Relaxed structures: AlVO4

In AlVO4, every Al atom was replaced by Sc, Ga or In. Each began in the structure of AlVO4, and the atoms and the lattice relaxed within its symmetry.

AlVO4 (Cmcm), relaxed in LDA (VASP):
{"group": "Cmcm", "cell": {"a": 5.465, "b": 7.977, "c": 5.774}, "sites": [["Al", "4a", 0, 0, 0], ["O", "8f", 0, 0.2345, 0.5235], ["O", "8g", 0.228, 0.0175, 0.25], ["V", "4c", 0, 0.3602, 0.75]]}

AlVO4 (Cmcm), relaxed in TM (VASP):
{"group": "Cmcm", "cell": {"a": 5.535, "b": 8.031, "c": 5.792}, "sites": [["Al", "4a", 0, 0, 0], ["O", "8f", 0, 0.2358, 0.521], ["O", "8g", 0.2273, 0.0157, 0.25], ["V", "4c", 0, 0.3608, 0.75]]}

ScVO4 (Cmcm), relaxed in TM (VASP):
{"group": "Cmcm", "cell": {"a": 5.729, "b": 8.368, "c": 6.525}, "sites": [["O", "8f", 0, 0.2489, 0.5396], ["O", "8g", 0.2394, 0.0196, 0.25], ["Sc", "4a", 0, 0, 0], ["V", "4c", 0, 0.3642, 0.75]]}

GaVO4 (Cmcm), relaxed in LDA (VASP):
{"group": "Cmcm", "cell": {"a": 5.542, "b": 8.095, "c": 5.964}, "sites": [["Ga", "4a", 0, 0, 0], ["O", "8f", 0, 0.2391, 0.5274], ["O", "8g", 0.2332, 0.0185, 0.25], ["V", "4c", 0, 0.3603, 0.75]]}

GaVO4 (Cmcm), relaxed in TM (VASP):
{"group": "Cmcm", "cell": {"a": 5.634, "b": 8.136, "c": 6.013}, "sites": [["Ga", "4a", 0, 0, 0], ["O", "8f", 0, 0.2426, 0.5249], ["O", "8g", 0.2333, 0.0156, 0.25], ["V", "4c", 0, 0.3624, 0.75]]}

ScVO4 (Cmcm), held on the lattice of AlVO4, relaxed in r2SCAN (VASP):
{"group": "Cmcm", "cell": {"a": 5.498, "b": 8.069, "c": 5.825}, "sites": [["O", "8f", 0, 0.2536, 0.5114], ["O", "8g", 0.2474, 0.4971, 0.75], ["Sc", "4a", 0, 0, 0], ["V", "4c", 0, 0.3653, 0.75]]}

ScVO4 (Cmcm), held on the lattice of AlVO4, relaxed in PBEsol (Quantum ESPRESSO):
{"group": "Cmcm", "cell": {"a": 5.5, "b": 8.069, "c": 5.835}, "sites": [["O", "8f", 0, 0.2528, 0.5128], ["O", "8g", 0.249, 0.496, 0.75], ["Sc", "4a", 0, 0, 0], ["V", "4c", 0, 0.3651, 0.75]]}

ScVO4 (Cmcm), held on the lattice of AlVO4, relaxed in TM (VASP):
{"group": "Cmcm", "cell": {"a": 5.535, "b": 8.03, "c": 5.792}, "sites": [["O", "8f", 0, 0.2562, 0.5076], ["O", "8g", 0.2466, 0.498, 0.25], ["Sc", "4a", 0, 0, 0], ["V", "4c", 0, 0.3684, 0.75]]}
